Relaxed structures: PdNi2Ge4

In PdNi2Ge4, every Pd atom was replaced by Co, Ru or Ir. Each began in the structure of PdNi2Ge4, and the atoms and the lattice relaxed within its symmetry.

PdNi2Ge4 (R-3m), relaxed in PBEsol (GPAW):
{"group": "R-3m", "cell": {"a": 3.799, "c": 25.28}, "sites": [["Ge", "6c", 0, 0, 0.1979], ["Ge", "6c", 0, 0, 0.3884], ["Ni", "6c", 0, 0, 0.101], ["Pd", "3a", 0, 0, 0]]}

PdNi2Ge4 (R-3m), relaxed in GAM (VASP):
{"group": "R-3m", "cell": {"a": 3.884, "c": 25.602}, "sites": [["Ge", "6c", 0, 0, 0.198], ["Ge", "6c", 0, 0, 0.3938], ["Ni", "6c", 0, 0, 0.1022], ["Pd", "3a", 0, 0, 0]]}

CoNi2Ge4 (R-3m), relaxed in PBEsol (GPAW):
{"group": "R-3m", "cell": {"a": 3.704, "c": 25.017}, "sites": [["Co", "3a", 0, 0, 0], ["Ge", "6c", 0, 0, 0.1981], ["Ge", "6c", 0, 0, 0.378], ["Ni", "6c", 0, 0, 0.0969]]}

CoNi2Ge4 (R-3m), relaxed in GAM (VASP):
{"group": "R-3m", "cell": {"a": 3.762, "c": 25.23}, "sites": [["Co", "3a", 0, 0, 0], ["Ge", "6c", 0, 0, 0.1973], ["Ge", "6c", 0, 0, 0.3781], ["Ni", "6c", 0, 0, 0.0972]]}

RuNi2Ge4 (R-3m), unstable to distortion according to a learned potential, relaxed in PBEsol (GPAW):
{"group": "R-3m", "cell": {"a": 3.715, "c": 26.005}, "sites": [["Ge", "6c", 0, 0, 0.1966], ["Ge", "6c", 0, 0, 0.3835], ["Ni", "6c", 0, 0, 0.0997], ["Ru", "3a", 0, 0, 0]]}

RuNi2Ge4 (R-3m), unstable to distortion according to a learned potential, relaxed in GAM (VASP):
{"group": "R-3m", "cell": {"a": 3.767, "c": 26.297}, "sites": [["Ge", "6c", 0, 0, 0.1958], ["Ge", "6c", 0, 0, 0.3852], ["Ni", "6c", 0, 0, 0.1001], ["Ru", "3a", 0, 0, 0]]}

IrNi2Ge4 (R-3m), relaxed in PBEsol (GPAW):
{"group": "R-3m", "cell": {"a": 3.766, "c": 25.631}, "sites": [["Ge", "6c", 0, 0, 0.1971], ["Ge", "6c", 0, 0, 0.3829], ["Ir", "3a", 0, 0, 0], ["Ni", "6c", 0, 0, 0.1002]]}

IrNi2Ge4 (R-3m), relaxed in GAM (VASP):
{"group": "R-3m", "cell": {"a": 3.817, "c": 25.934}, "sites": [["Ge", "6c", 0, 0, 0.1963], ["Ge", "6c", 0, 0, 0.3845], ["Ir", "3a", 0, 0, 0], ["Ni", "6c", 0, 0, 0.1002]]}

CoNi2Ge4 (R-3m), held on the lattice of PdNi2Ge4, relaxed in r2SCAN (VASP):
{"group": "R-3m", "cell": {"a": 3.808, "c": 25.387}, "sites": [["Co", "3a", 0, 0, 0], ["Ge", "6c", 0, 0, 0.1979], ["Ge", "6c", 0, 0, 0.3772], ["Ni", "6c", 0, 0, 0.0972]]}

CoNi2Ge4 (R-3m), held on the lattice of PdNi2Ge4, relaxed in PBEsol (GPAW):
{"group": "R-3m", "cell": {"a": 3.799, "c": 25.28}, "sites": [["Co", "3a", 0, 0, 0], ["Ge", "6c", 0, 0, 0.1985], ["Ge", "6c", 0, 0, 0.3774], ["Ni", "6c", 0, 0, 0.097]]}

CoNi2Ge4 (R-3m), held on the lattice of PdNi2Ge4, relaxed in GAM (VASP):
{"group": "R-3m", "cell": {"a": 3.885, "c": 25.604}, "sites": [["Co", "3a", 0, 0, 0], ["Ge", "6c", 0, 0, 0.1972], ["Ge", "6c", 0, 0, 0.3768], ["Ni", "6c", 0, 0, 0.0973]]}
